Relaxed structures: MgLaZn

In MgLaZn, every La atom was replaced by Sc, Pr, Sm or Lu. Each began in the structure of MgLaZn, and the atoms and the lattice relaxed within its symmetry.

MgLaZn (P-62m), relaxed in LDA (VASP):
{"group": "P-62m", "cell": {"a": 7.244, "c": 4.615}, "sites": [["La", "3f", 0, 0.5784, 0], ["Mg", "3g", 0, 0.2386, 0.5], ["Zn", "1a", 0, 0, 0], ["Zn", "2d", "1/3", "2/3", 0.5]]}

MgLaZn (P-62m), relaxed in BEEF-vdW (VASP):
{"group": "P-62m", "cell": {"a": 7.52, "c": 4.739}, "sites": [["La", "3f", 0, 0.5787, 0], ["Mg", "3g", 0, 0.2369, 0.5], ["Zn", "1a", 0, 0, 0], ["Zn", "2d", "1/3", "2/3", 0.5]]}

MgLaZn (P-62m), relaxed in HSE06 (our DFT code):
{"group": "P-62m", "cell": {"a": 7.506, "c": 4.754}, "sites": [["La", "3f", 0, 0.5809, 0], ["Mg", "3g", 0, 0.2375, 0.5], ["Zn", "1a", 0, 0, 0], ["Zn", "2d", "1/3", "2/3", 0.5]]}

MgLaZn (P-62m), relaxed in vdW-DF-cx (SIESTA):
{"group": "P-62m", "cell": {"a": 7.342, "c": 4.653}, "sites": [["La", "3f", 0, 0.5778, 0], ["Mg", "3g", 0, 0.2386, 0.5], ["Zn", "1a", 0, 0, 0], ["Zn", "2d", "1/3", "2/3", 0.5]]}

MgScZn (P-62m), relaxed in BEEF-vdW (VASP):
{"group": "P-62m", "cell": {"a": 7.671, "c": 3.57}, "sites": [["Mg", "3g", 0, 0.2653, 0.5], ["Sc", "3f", 0, 0.6009, 0], ["Zn", "1a", 0, 0, 0], ["Zn", "2d", "1/3", "2/3", 0.5]]}

MgScZn (P-62m), relaxed in r2SCAN (our DFT code):
{"group": "P-62m", "cell": {"a": 7.518, "c": 3.628}, "sites": [["Mg", "3g", 0, 0.2598, 0.5], ["Sc", "3f", 0, 0.5943, 0], ["Zn", "1a", 0, 0, 0], ["Zn", "2d", "1/3", "2/3", 0.5]]}

MgLuZn (P-62m), relaxed in LDA (VASP):
{"group": "P-62m", "cell": {"a": 7.151, "c": 4.063}, "sites": [["Lu", "3f", 0, 0.5856, 0], ["Mg", "3g", 0, 0.2474, 0.5], ["Zn", "1a", 0, 0, 0], ["Zn", "2d", "1/3", "2/3", 0.5]]}

MgLuZn (P-62m), relaxed in BEEF-vdW (VASP):
{"group": "P-62m", "cell": {"a": 7.407, "c": 4.161}, "sites": [["Lu", "3f", 0, 0.586, 0], ["Mg", "3g", 0, 0.2466, 0.5], ["Zn", "1a", 0, 0, 0], ["Zn", "2d", "1/3", "2/3", 0.5]]}

MgLuZn (P-62m), relaxed in r2SCAN (our DFT code):
{"group": "P-62m", "cell": {"a": 7.401, "c": 4.034}, "sites": [["Lu", "3f", 0, 0.5862, 0], ["Mg", "3g", 0, 0.2469, 0.5], ["Zn", "1a", 0, 0, 0], ["Zn", "2d", "1/3", "2/3", 0.5]]}

MgLuZn (P-62m), relaxed in r2SCAN-L (VASP):
{"group": "P-62m", "cell": {"a": 7.301, "c": 4.115}, "sites": [["Lu", "3f", 0, 0.5848, 0], ["Mg", "3g", 0, 0.2455, 0.5], ["Zn", "1a", 0, 0, 0], ["Zn", "2d", "1/3", "2/3", 0.5]]}

MgLuZn (P-62m), relaxed in HSE06 (our DFT code):
{"group": "P-62m", "cell": {"a": 7.552, "c": 4.012}, "sites": [["Lu", "3f", 0, 0.5863, 0], ["Mg", "3g", 0, 0.2484, 0.5], ["Zn", "1a", 0, 0, 0], ["Zn", "2d", "1/3", "2/3", 0.5]]}

MgLuZn (P-62m), relaxed in vdW-DF-cx (SIESTA):
{"group": "P-62m", "cell": {"a": 7.307, "c": 4.025}, "sites": [["Lu", "3f", 0, 0.5872, 0], ["Mg", "3g", 0, 0.2492, 0.5], ["Zn", "1a", 0, 0, 0], ["Zn", "2d", "1/3", "2/3", 0.5]]}

MgLuZn (P-62m), held on the lattice of MgLaZn, relaxed in PBEsol (our DFT code):
{"group": "P-62m", "cell": {"a": 7.351, "c": 4.658}, "sites": [["Lu", "3f", 0, 0.5796, 0], ["Mg", "3g", 0, 0.2444, 0.5], ["Zn", "1a", 0, 0, 0], ["Zn", "2d", "1/3", "2/3", 0.5]]}

MgLuZn (P-62m), held on the lattice of MgLaZn, relaxed in BEEF-vdW (VASP):
{"group": "P-62m", "cell": {"a": 7.519, "c": 4.74}, "sites": [["Lu", "3f", 0, 0.5799, 0], ["Mg", "3g", 0, 0.2432, 0.5], ["Zn", "1a", 0, 0, 0], ["Zn", "2d", "1/3", "2/3", 0.5]]}

MgLuZn (P-62m), held on the lattice of MgLaZn, relaxed in r2SCAN (our DFT code):
{"group": "P-62m", "cell": {"a": 7.463, "c": 4.712}, "sites": [["Lu", "3f", 0, 0.5804, 0], ["Mg", "3g", 0, 0.2431, 0.5], ["Zn", "1a", 0, 0, 0], ["Zn", "2d", "1/3", "2/3", 0.5]]}
